Trigonal NaLi2Mn6O12 from first principles

The starting structure is that of NaLi2Ru6O12 (P-3), with Ru replaced by Mn.

VASP relaxed the atoms and the lattice in PBE+U, with PBE PAW potentials (Li_sv, O, Na_pv, Mn_pv), a 520 eV cutoff, Gaussian smearing of 0.05 eV, U = 3.9 eV on Mn d and 3×3×8 k-points along the computed cell's own vectors. r2SCAN was run once at that geometry, with no U, from the same starting spins. The spins are collinear and spin–orbit coupling is left out, so no moment has an orbital part. An atom's moment is the part within a sphere round it, so the atoms' moments needn't add up to the cell's. In a test, such moments on V to Ni lay typically 0.2 to 0.4 μB from measured ordered moments. In a test, a search of spin orders like the one below ended with antiparallel spins for three in four known antiferromagnets, and with parallel ones for seven in eight ferromagnets.

Computing times, on virtual CPUs of a shared server
Method | k-points | Work | Runs | Total CPU time
PBE+U (VASP) | 3×3×8 | 1 cell of 21 atoms, relaxed | 5 | 2.2 h
r2SCAN (VASP) | 3×3×8 | 1 cell of 21 atoms, fixed geometry | 1 | 40 min
A total includes any relaxation, mostly from another method's geometry, and further runs for band edges, spin states, other properties or references, whose cells and meshes can differ.

A machine-learned potential finds that the relaxed structure, once disturbed, distorts and gains about 14 meV per atom or more. In a metal, r2SCAN tends to overstate moments. The PBE+U formation energy is against the pure elements, each relaxed by the same method but with no U on Mn. It includes the fitted corrections of Wang et al. (2021) that the Materials Project uses: −0.687 eV for each O and −1.668 eV for each Mn. In a test on known compounds, such values lay typically 0.05 eV per atom from measured enthalpies, and over 0.18 in one case of ten. It doesn't show whether the crystal is stable against other compounds.

The crystal is trigonal (P-3). Its 21-atom cell in fractional coordinates:
a, b, c = 9.186, 9.186, 2.901 Å; α, β, γ = 90°, 90°, 120°
Li 0.6667 0.3333 0.7476
Li 0.3333 0.6667 0.2524
O 0.5273 0.3968 0.2498
O 0.3968 0.8695 0.7502
O 0.4727 0.6032 0.7502
O 0.1305 0.5273 0.7502
O 0.8695 0.4727 0.2498
O 0.0966 0.7967 0.2486
O 0.3 0.0966 0.7514
O 0.6032 0.1305 0.2498
O 0.2033 0.3 0.2486
O 0.9034 0.2033 0.7514
O 0.7967 0.7 0.7514
O 0.7 0.9034 0.2486
Na 0 0 0
Mn 0.361 0.3417 0.7489
Mn 0.6583 0.0192 0.7489
Mn 0.3417 0.9808 0.2511
Mn 0.9808 0.639 0.7489
Mn 0.0192 0.361 0.2511
Mn 0.639 0.6583 0.2511

Spin moments in μB, in the same order of atoms:
PBE+U: 0.00 0.00 −0.12 −0.12 −0.12 −0.12 −0.12 −0.12 −0.12 −0.12 −0.12 −0.12 −0.12 −0.12 0.00 3.68 3.68 3.68 3.68 3.68 3.68
r2SCAN: 0.00 0.00 −0.02 −0.02 −0.02 −0.02 −0.02 −0.03 −0.03 −0.02 −0.03 −0.03 −0.03 −0.03 0.00 3.45 3.45 3.45 3.45 3.45 3.45

Net spin moment of the 21-atom cell: PBE+U gives 21.00 μB, r2SCAN gives 21.00 μB
Formation energy: PBE+U gives −2.003 eV/atom
Volume: PBE+U gives 10.09 Å³ per atom

In PBE+U the state given has parallel spins, and no gap or one of under 0.1 eV. Its spins started with sizes of 5 μB on Mn. The crystal was first relaxed from a start with parallel spins, and two other patterns of signs were then tried at that geometry. The first state is the one given. The nearest other had antiparallel spins that don't cancel, with a net moment of 6.88 μB for this cell, and lay 63 meV per atom of Mn above it. An order that wasn't tried may lie lower. The relaxation kept the symmetry of the atoms and their starting spins. Any distortions of under 0.02 Å were then averaged out.